Relaxed structures: Sc5TiRu6

One point defect at a time was put into Sc5TiRu6: Ru-on-Sc antisite (site 3 of 3); Ru vacancy (next to 6 Ru, 6 Sc and 2 Ti); Ru vacancy (next to 6 Ru, 7 Sc and 1 Ti). The perfect cell has 36 atoms. Its lattice was held, and the atoms relaxed.

Sc5TiRu6 (Cmmm), relaxed in r2SCAN:
{"group": "Cmmm", "cell": {"a": 4.481, "b": 13.423, "c": 6.356}, "sites": [["Ru", "4l", 0, 0.5, 0.2593], ["Ru", "8n", 0, 0.1625, 0.2549], ["Sc", "2a", 0, 0, 0], ["Sc", "4i", 0, 0.3335, 0], ["Sc", "4j", 0, 0.3337, 0.5], ["Ti", "2d", 0, 0, 0.5]]}

Sc5TiRu6 (Cmmm), relaxed in PBEsol:
{"group": "Cmmm", "cell": {"a": 4.444, "b": 13.319, "c": 6.305}, "sites": [["Ru", "4l", 0, 0.5, 0.2592], ["Ru", "8n", 0, 0.1626, 0.2547], ["Sc", "2a", 0, 0, 0], ["Sc", "4i", 0, 0.3334, 0], ["Sc", "4j", 0, 0.3335, 0.5], ["Ti", "2d", 0, 0, 0.5]]}

A neutral Ru-on-Sc antisite (site 3 of 3) in Sc5TiRu6 (Cmmm), 36-atom cell, relaxed in r2SCAN:
36
Lattice="-4.4814 0 6.356 6.7221 -6.7117 0 6.7221 6.7117 0" pbc="T T T"
Sc 2.236 -2.234 0.009
Sc 11.204 -2.234 0
Sc 0 0 0.006
Sc 4.481 0.004 0
Sc 6.719 2.24 0.013
Sc 11.204 2.23 0
Ru 6.731 -4.529 1.601
Ru 8.968 -2.186 1.604
Ru 6.725 -0.001 1.63
Ru 11.202 -0.007 1.646
Ru 4.475 2.188 1.621
Ru 4.408 -2.187 1.651
Ru 2.241 -0.065 1.692
Ru 8.961 2.264 1.675
Ru 6.792 4.526 1.677
Sc 4.483 -4.482 3.17
Ru 2.241 -2.242 3.178
Sc 6.72 -2.235 3.168
Ti -0.01 0.009 3.184
Ti 4.491 0.009 3.172
Ti 8.963 -0.019 3.178
Sc 2.241 2.233 3.178
Sc 6.72 2.23 3.186
Sc 4.483 4.477 3.188
Ru 2.243 -4.448 4.681
Ru 0.073 -2.187 4.705
Ru 4.411 -2.186 4.679
Ru 2.241 -0.065 4.664
Ru -2.244 -0.001 4.726
Ru 6.724 -0.007 4.71
Ru 0.007 2.188 4.735
Ru 4.472 2.183 4.755
Ru 2.235 4.526 4.752
Sc 4.485 -4.472 6.343
Sc 2.245 -2.234 6.347
Sc 4.481 0 6.35

A neutral Ru-on-Sc antisite (site 3 of 3) in Sc5TiRu6 (Cmmm), 36-atom cell, relaxed in PBEsol:
36
Lattice="-4.4442 0 6.3054 6.6663 -6.6596 0 6.6663 6.6596 0" pbc="T T T"
Sc 2.218 -2.218 0.011
Sc 11.11 -2.218 0
Sc 0 0 0.006
Sc 4.444 0.004 0
Sc 6.663 2.223 0.013
Sc 11.11 2.214 0
Ru 6.676 -4.493 1.588
Ru 4.378 -2.171 1.633
Ru 8.894 -2.169 1.589
Ru 6.669 0 1.617
Ru 11.11 -0.007 1.633
Ru 4.438 2.172 1.608
Ru 2.222 -0.058 1.673
Ru 8.886 2.242 1.656
Ru 6.729 4.489 1.656
Sc 4.445 -4.444 3.144
Sc 6.665 -2.219 3.143
Ti 4.451 0.006 3.146
Ru 2.222 -2.225 3.153
Ti -0.007 0.006 3.159
Ti 8.888 -0.017 3.153
Sc 2.222 2.218 3.153
Sc 6.666 2.216 3.161
Sc 4.446 4.441 3.163
Ru 2.224 -4.418 4.649
Ru 4.382 -2.171 4.649
Ru 2.223 -0.058 4.632
Ru 0.066 -2.171 4.672
Ru -2.225 0 4.689
Ru 6.667 -0.007 4.673
Ru 0.006 2.172 4.698
Ru 4.435 2.167 4.717
Ru 2.217 4.49 4.717
Sc 4.447 -4.436 6.292
Sc 2.226 -2.218 6.294
Sc 4.444 0 6.299

A neutral Ru vacancy (next to 6 Ru, 6 Sc and 2 Ti) in Sc5TiRu6 (Cmmm), 36-atom cell, relaxed in r2SCAN:
35
Lattice="-4.4814 0 6.356 6.7221 -6.7117 0 6.7221 6.7117 0" pbc="T T T"
Sc 8.975 0 0.031
Sc 0.055 0 0.065
Sc 4.404 0 0.081
Ru 6.712 -4.531 1.617
Ru 4.493 -2.169 1.621
Ru 8.964 -2.215 1.611
Ru 11.21 0 1.637
Ru 4.493 2.169 1.621
Ru 8.964 2.215 1.611
Ru 6.712 4.531 1.617
Ru 6.722 0 1.67
Sc 2.236 -2.104 3.115
Sc 2.236 2.104 3.115
Sc 4.448 -4.436 3.159
Sc 6.765 -2.269 3.175
Ti 8.959 0 3.206
Sc 6.765 2.269 3.175
Sc 4.448 4.436 3.159
Ti -0.127 0 3.27
Ti 4.622 0 3.256
Ru 2.251 -4.503 4.729
Ru -0.013 -2.158 4.734
Ru 4.482 -2.16 4.722
Ru -2.26 0 4.68
Ru 2.217 0 4.739
Ru 6.759 0 4.72
Ru -0.013 2.158 4.734
Ru 4.482 2.16 4.722
Ru 2.251 4.503 4.729
Sc 0.017 -4.481 6.342
Sc 4.472 -4.421 6.313
Sc 2.227 -2.213 6.333
Sc 2.227 2.213 6.333
Sc 4.472 4.421 6.313
Sc 0.017 4.481 6.342

A neutral Ru vacancy (next to 6 Ru, 6 Sc and 2 Ti) in Sc5TiRu6 (Cmmm), 36-atom cell, relaxed in PBEsol:
35
Lattice="-4.4442 0 6.3054 6.6663 -6.6596 0 6.6663 6.6596 0" pbc="T T T"
Sc 8.898 0 0.033
Sc 0.064 0 0.068
Sc 4.359 0 0.086
Ru 6.652 -4.489 1.602
Ru 4.46 -2.16 1.607
Ru 8.889 -2.2 1.597
Ru 11.12 0 1.621
Ru 4.46 2.16 1.607
Ru 8.889 2.2 1.597
Ru 6.652 4.489 1.602
Ru 6.663 0 1.655
Sc 4.411 -4.402 3.133
Sc 2.219 -2.079 3.083
Sc 2.219 2.079 3.083
Sc 4.411 4.402 3.133
Sc 6.708 -2.252 3.151
Ti -0.117 0 3.239
Ti 4.577 0 3.23
Ti 8.885 0 3.178
Sc 6.708 2.252 3.151
Ru -2.239 0 4.638
Ru 2.233 -4.469 4.693
Ru -0.011 -2.141 4.697
Ru 4.442 -2.145 4.686
Ru 2.197 0 4.71
Ru 6.703 0 4.684
Ru -0.011 2.141 4.697
Ru 4.442 2.145 4.686
Ru 2.233 4.469 4.693
Sc 0.016 -4.446 6.291
Sc 4.435 -4.392 6.266
Sc 2.209 -2.197 6.283
Sc 2.209 2.197 6.283
Sc 0.016 4.446 6.291
Sc 4.435 4.392 6.266

A neutral Ru vacancy (next to 6 Ru, 7 Sc and 1 Ti) in Sc5TiRu6 (Cmmm), 36-atom cell, relaxed in r2SCAN:
35
Lattice="-4.4814 0 6.356 6.7221 -6.7117 0 6.7221 6.7117 0" pbc="T T T"
Sc 2.248 -2.234 0.006
Sc -0.001 -0.005 0.022
Sc 8.967 0.048 0.047
Ru 6.696 -4.526 1.629
Ru 4.488 -2.168 1.614
Ru 8.96 -2.167 1.624
Ru 2.24 -0.004 1.645
Ru 4.505 2.189 1.601
Ru 6.718 4.538 1.61
Ru 6.73 -0.004 1.653
Ru 11.195 -0.007 1.658
Sc 4.424 -4.494 3.143
Sc 6.792 2.215 3.134
Sc 6.695 -2.25 3.182
Sc 2.243 -2.193 3.18
Ti -0.009 0.013 3.202
Ti 4.492 0.01 3.207
Sc 2.237 2.231 3.161
Sc 4.509 4.459 3.177
Ti 8.965 -0.114 3.254
Ru 2.239 -4.534 4.748
Ru 0.01 -2.2 4.73
Ru 4.468 -2.171 4.737
Ru -2.251 -0.009 4.711
Ru 2.252 0.017 4.717
Ru 6.722 0.01 4.716
Ru -0.018 2.182 4.723
Ru 4.503 2.181 4.701
Ru 2.246 4.517 4.742
Sc 0.024 -4.465 6.321
Sc 4.479 -4.475 6.345
Sc 2.252 -2.212 6.35
Sc 6.7 -2.225 6.348
Sc 2.213 2.243 6.331
Sc -0.006 0.001 6.355

A neutral Ru vacancy (next to 6 Ru, 7 Sc and 1 Ti) in Sc5TiRu6 (Cmmm), 36-atom cell, relaxed in PBEsol:
35
Lattice="-4.4442 0 6.3054 6.6663 -6.6596 0 6.6663 6.6596 0" pbc="T T T"
Sc 2.229 -2.227 0.01
Sc -0.001 -0.004 0.023
Sc 8.892 0.057 0.053
Ru 6.637 -4.491 1.617
Ru 4.455 -2.148 1.601
Ru 8.886 -2.147 1.609
Ru 2.222 -0.006 1.631
Ru 6.67 -0.008 1.638
Ru 11.106 -0.01 1.644
Ru 4.47 2.173 1.587
Ru 6.658 4.506 1.596
Sc 4.376 -4.457 3.115
Sc 2.219 2.215 3.134
Sc 6.746 2.199 3.102
Sc 2.224 -2.186 3.152
Sc 6.641 -2.235 3.159
Ti 8.891 -0.104 3.226
Ti -0.009 0.013 3.176
Ti 4.455 0.011 3.178
Sc 4.471 4.422 3.151
Ru 2.218 -4.497 4.72
Ru 0.01 -2.186 4.693
Ru 4.43 -2.155 4.701
Ru -2.233 -0.008 4.675
Ru 2.235 0.015 4.679
Ru 6.666 0.012 4.679
Ru -0.018 2.165 4.687
Ru 4.467 2.163 4.657
Ru 2.228 4.482 4.706
Sc 0.014 -4.429 6.277
Sc 4.442 -4.439 6.296
Sc 2.233 -2.198 6.301
Sc 6.644 -2.209 6.296
Sc -0.006 0.001 6.302
Sc 2.202 2.226 6.281
